Relaxed structures: Si2CGe

In Si2CGe, every Si atom was replaced by Sn or Pb. Each began in the structure of Si2CGe, and the atoms and the lattice relaxed within its symmetry.

Sn2CGe (R3m), relaxed in PBE:
{"group": "R3m", "cell": {"a": 3.969, "c": 20.109}, "sites": [["C", "3a", 0, 0, 0.0003], ["Ge", "3a", 0, 0, 0.5027], ["Sn", "3a", 0, 0, 0.1108], ["Sn", "3a", 0, 0, 0.6363]]}

Pb2CGe (R3m), relaxed in PBE:
{"group": "R3m", "cell": {"a": 4.122, "c": 21.33}, "sites": [["C", "3a", 0, 0, 0.9991], ["Ge", "3a", 0, 0, 0.4965], ["Pb", "3a", 0, 0, 0.3636], ["Pb", "3a", 0, 0, 0.8908]]}
